Relaxed structures: Ti4MoN5

Films of Ti4MoN5 with (100) faces were cut to different thicknesses. Each has the bulk's composition, and bare surfaces. Indices refer to the conventional cell of the ordered crystal (C2/m). On the cubic axes of the simpler crystal in which Ti and Mo aren't told apart, (100) is of the type {211}. The in-plane lattice was held at the bulk's, and all atoms relaxed.

The (100) surface of Ti4MoN5 (C2/m), 4.3 Å film, relaxed in PBEsol:
10
Lattice="7.3519 0 0 0 2.9675 0 0 0 16.6206" pbc="T T F"
N 0.046 1.484 6.684
Ti 3.713 1.484 6.851
Ti 1.06 0 7.307
N 4.853 0 7.455
N 2.469 1.484 8.31
Mo 6.145 1.484 8.31
N 0.085 0 9.165
Ti 3.878 0 9.313
Ti 1.225 1.484 9.769
N 4.892 1.484 9.936

The (100) surface of Ti4MoN5 (C2/m), 8.6 Å film, relaxed in PBEsol:
20
Lattice="7.3519 0 0 0 2.9675 0 0 0 20.9263" pbc="T T F"
N 0.093 1.484 6.742
Ti 3.722 1.484 6.815
N 4.861 0 7.282
Ti 1.04 0 7.421
Mo 6.049 1.484 8.24
N 2.483 1.484 8.31
N 0.012 0 9.167
Ti 3.765 0 9.185
Ti 1.319 1.484 10.036
N 4.92 1.484 10.086
N 2.486 0 10.84
Ti 6.087 0 10.891
Ti 3.641 1.484 11.741
N 0.042 1.484 11.759
N 4.924 0 12.616
Mo 1.357 0 12.686
Ti 6.366 1.484 13.505
N 2.546 1.484 13.645
Ti 3.684 0 14.111
N 7.313 0 14.185

The (100) surface of Ti4MoN5 (C2/m), 12.9 Å film, relaxed in PBEsol:
30
Lattice="7.3519 0 0 0 2.9675 0 0 0 25.232" pbc="T T F"
N 0.104 1.484 6.752
Ti 3.746 1.484 6.826
N 4.874 0 7.31
Ti 1.063 0 7.407
N 2.508 1.484 8.315
Mo 6.076 1.484 8.275
N 0.053 0 9.153
Ti 3.764 0 9.197
Ti 1.327 1.484 10.064
N 4.893 1.484 10.104
Ti 6.129 0 10.797
N 2.505 0 10.865
N 7.33 1.484 11.691
Ti 3.655 1.484 11.784
Mo 1.262 0 12.616
N 4.938 0 12.616
Ti 6.22 1.484 13.448
N 2.545 1.484 13.541
N 0.018 0 14.367
Ti 3.746 0 14.435
N 4.982 1.484 15.128
Ti 1.196 1.484 15.168
Ti 6.111 0 16.035
N 2.47 0 16.078
N 0.015 1.484 16.917
Mo 3.799 1.484 16.957
Ti 1.46 0 17.825
N 5.001 0 17.922
Ti 6.129 1.484 18.406
N 2.419 1.484 18.479

The (100) surface of Ti4MoN5 (C2/m), 17.2 Å film, relaxed in PBEsol:
40
Lattice="7.3519 0 0 0 2.9675 0 0 0 29.5376" pbc="T T F"
N 0.099 1.484 6.753
Ti 3.754 1.484 6.831
N 4.88 0 7.324
Ti 1.067 0 7.395
N 2.516 1.484 8.313
Mo 6.087 1.484 8.288
N 0.066 0 9.148
Ti 3.764 0 9.204
Ti 1.345 1.484 10.04
N 4.898 1.484 10.104
Ti 6.143 0 10.798
N 2.5 0 10.883
N 7.342 1.484 11.681
Ti 3.695 1.484 11.774
Mo 1.241 0 12.644
N 4.959 0 12.617
Ti 6.243 1.484 13.434
N 2.574 1.484 13.51
N 7.343 0 14.393
Ti 3.754 0 14.456
Ti 1.238 1.484 15.081
N 5.001 1.484 15.144
N 2.418 0 16.028
Ti 6.101 0 16.104
N 0.033 1.484 16.92
Mo 3.751 1.484 16.893
Ti 1.297 0 17.763
N 5.002 0 17.857
N 2.491 1.484 18.655
Ti 6.2 1.484 18.74
N 0.094 0 19.434
Ti 3.647 0 19.498
Ti 1.228 1.484 20.333
N 4.926 1.484 20.39
N 2.476 0 21.224
Mo 6.257 0 21.249
Ti 3.925 1.484 22.142
N 0.112 1.484 22.214
Ti 1.238 0 22.707
N 4.893 0 22.785
